Relaxed structures: Hf3TiIn

Films of Hf3TiIn with (001) faces were cut to different thicknesses. Each has the bulk's composition, and bare surfaces. Indices refer to the conventional cell of the ordered crystal (Cmcm). On the tetragonal axes of the simpler crystal in which In and Hf aren't told apart, (001) is of the type {110}. The in-plane lattice was held at the bulk's, and all atoms relaxed.

The (001) surface of Hf3TiIn (Cmcm), 4.4 Å film, relaxed in r2SCAN:
10
Lattice="11.6672 0.0211 0 -0.7464 4.0851 0 0 0 15.1778" pbc="T T F"
In 0.711 2.241 6.369
Hf 3.387 0.619 6.491
Hf 7.843 1.433 6.668
Hf 9.777 3.897 6.652
Ti 5.258 3.072 6.757
Ti 5.663 1.035 8.421
Hf 1.144 0.209 8.526
Hf 3.078 2.673 8.51
Hf 7.534 3.487 8.687
In 10.209 1.865 8.809

The (001) surface of Hf3TiIn (Cmcm), 4.4 Å film, relaxed in PBEsol:
10
Lattice="11.495 0 0 -0.7428 4.0651 0 0 0 15.1778" pbc="T T F"
In 0.717 2.232 6.351
Hf 3.369 0.616 6.477
Hf 7.719 1.41 6.691
Hf 9.618 3.858 6.69
Ti 5.19 3.049 6.755
Ti 5.563 1.016 8.423
Hf 1.134 0.207 8.488
Hf 3.033 2.655 8.487
Hf 7.383 3.449 8.701
In 10.035 1.834 8.826

The (001) surface of Hf3TiIn (Cmcm), 6.5 Å film, relaxed in r2SCAN:
15
Lattice="11.6672 0.0211 0 -0.7464 4.0851 0 0 0 17.3555" pbc="T T F"
In 0.741 2.246 6.365
Hf 9.817 3.904 6.51
Hf 3.377 0.617 6.598
Hf 7.81 1.427 6.614
Ti 5.234 3.067 6.822
Hf 1.131 0.207 8.678
Ti 5.771 1.054 8.678
In 10.144 1.853 8.678
Hf 3.141 2.685 8.678
Hf 7.575 3.495 8.678
Ti 5.234 3.067 10.533
Hf 7.81 1.427 10.742
Hf 3.377 0.617 10.758
Hf 9.817 3.904 10.846
In 0.741 2.246 10.991

The (001) surface of Hf3TiIn (Cmcm), 6.5 Å film, relaxed in PBEsol:
15
Lattice="11.495 0 0 -0.7428 4.0651 0 0 0 17.3555" pbc="T T F"
In 0.723 2.232 6.375
Hf 9.65 3.864 6.524
Hf 3.345 0.611 6.613
Hf 7.683 1.404 6.642
Ti 5.154 3.042 6.842
Hf 1.13 0.206 8.678
Ti 5.663 1.035 8.678
In 10.006 1.828 8.678
Hf 3.078 2.663 8.678
Hf 7.47 3.465 8.678
Ti 5.154 3.042 10.514
Hf 3.345 0.611 10.743
Hf 7.683 1.404 10.713
Hf 9.65 3.864 10.831
In 0.723 2.232 10.981
